Relaxed structures: RuP

In RuP, a fraction x of the Ru atoms was replaced by Fe. Every composition used one cell of 8 atoms with 4 of these sites, and the atoms and the lattice relaxed.

RuP (C2/m), relaxed in PBEsol (our DFT code):
{"group": "C2/m", "cell": {"a": 5.976, "b": 6.735, "c": 3.111, "beta": 121.31}, "sites": [["P", "4i", 0.2473, 0.5, 0.7473], ["Ru", "4g", 0, 0.2967, 0]]}

RuP (C2/m), relaxed in vdW-DF2 (VASP):
{"group": "C2/m", "cell": {"a": 6.351, "b": 6.861, "c": 3.25, "beta": 120.76}, "sites": [["P", "4i", 0.2407, 0.5, 0.7407], ["Ru", "4g", 0, 0.2963, 0]]}

RuP (C2/m), relaxed in r2SCAN (our DFT code):
{"group": "C2/m", "cell": {"a": 5.977, "b": 6.713, "c": 3.214, "beta": 122.3}, "sites": [["P", "4i", 0.2439, 0.5, 0.7429], ["Ru", "4g", 0, 0.297, 0]]}

FeRu3P4 (C2), unstable to distortion according to a learned potential, relaxed in r2SCAN (our DFT code):
{"group": "C2", "cell": {"a": 5.809, "b": 6.645, "c": 5.93, "beta": 113.2}, "sites": [["Fe", "2a", 0, 0.6792, 0], ["P", "4c", 0.1273, 0.5177, 0.3655], ["P", "4c", 0.1306, 0.9795, 0.8839], ["Ru", "2a", 0, 0.2795, 0], ["Ru", "2b", 0, 0.2294, 0.5], ["Ru", "2b", 0, 0.8175, 0.5]]}

FeRu3P4 (C2), unstable to distortion according to a learned potential, relaxed in HSE06 (our DFT code):
{"group": "C2", "cell": {"a": 5.626, "b": 6.76, "c": 5.922, "beta": 111.58}, "sites": [["Fe", "2a", 0, 0.6577, 0], ["P", "4c", 0.1402, 0.5471, 0.3861], ["P", "4c", 0.1461, 0.9506, 0.9017], ["Ru", "2a", 0, 0.2455, 0], ["Ru", "2b", 0, 0.2591, 0.5], ["Ru", "2b", 0, 0.8422, 0.5]]}

FeRuP2 (C2), relaxed in PBEsol (our DFT code):
{"group": "C2", "cell": {"a": 5.78, "b": 6.535, "c": 3.111, "beta": 122.41}, "sites": [["Fe", "2a", 0, 0.7024, 0], ["P", "4c", 0.2491, 0.4987, 0.7483], ["Ru", "2a", 0, 0.3002, 0]]}

FeRuP2 (C2), relaxed in vdW-DF2 (VASP):
{"group": "C2", "cell": {"a": 6.113, "b": 6.65, "c": 3.297, "beta": 122.52}, "sites": [["Fe", "2a", 0, 0.7062, 0], ["P", "4c", 0.245, 0.4961, 0.7446], ["Ru", "2a", 0, 0.3016, 0]]}

FeRuP2 (C2), relaxed in r2SCAN (our DFT code):
{"group": "C2", "cell": {"a": 5.783, "b": 6.525, "c": 3.21, "beta": 123.55}, "sites": [["Fe", "2a", 0, 0.7038, 0], ["P", "4c", 0.248, 0.4974, 0.7473], ["Ru", "2a", 0, 0.3014, 0]]}

FeRuP2 (C2), relaxed in HSE06 (our DFT code):
{"group": "C2", "cell": {"a": 5.705, "b": 6.51, "c": 3.258, "beta": 124.64}, "sites": [["Fe", "2a", 0, 0.2907, 0], ["P", "4c", 0.2483, 0.0058, 0.2494], ["Ru", "2a", 0, 0.6976, 0]]}

Fe3RuP4 (C2), relaxed in r2SCAN (our DFT code):
{"group": "C2", "cell": {"a": 5.695, "b": 6.414, "c": 5.692, "beta": 113.04}, "sites": [["Fe", "2a", 0, 0.699, 0], ["Fe", "2b", 0, 0.204, 0.5], ["Fe", "2b", 0, 0.8068, 0.5], ["P", "4c", 0.1208, 0.9899, 0.8652], ["P", "4c", 0.1296, 0.508, 0.3805], ["Ru", "2a", 0, 0.2944, 0]]}

Fe3RuP4 (C2), relaxed in HSE06 (our DFT code):
{"group": "C2", "cell": {"a": 5.622, "b": 6.391, "c": 5.606, "beta": 111.16}, "sites": [["Fe", "2a", 0, 0.7061, 0], ["Fe", "2b", 0, 0.2045, 0.5], ["Fe", "2b", 0, 0.8028, 0.5], ["P", "4c", 0.1181, 0.9889, 0.8661], ["P", "4c", 0.1288, 0.506, 0.3826], ["Ru", "2a", 0, 0.297, 0]]}

FeP (C2/m), relaxed in PBEsol (our DFT code):
{"group": "C2/m", "cell": {"a": 5.589, "b": 6.297, "c": 2.992, "beta": 122.26}, "sites": [["Fe", "4g", 0, 0.3001, 0], ["P", "4i", 0.249, 0.5, 0.7485]]}

FeP (C2/m), relaxed in r2SCAN (our DFT code):
{"group": "C2/m", "cell": {"a": 5.591, "b": 6.287, "c": 3.076, "beta": 123.31}, "sites": [["Fe", "4g", 0, 0.3002, 0], ["P", "4i", 0.2479, 0.5, 0.7475]]}

FeP (C2/m), relaxed in HSE06 (our DFT code):
{"group": "C2/m", "cell": {"a": 5.513, "b": 6.255, "c": 3.096, "beta": 124.13}, "sites": [["Fe", "4g", 0, 0.2976, 0], ["P", "4i", 0.2493, 0, 0.2494]]}
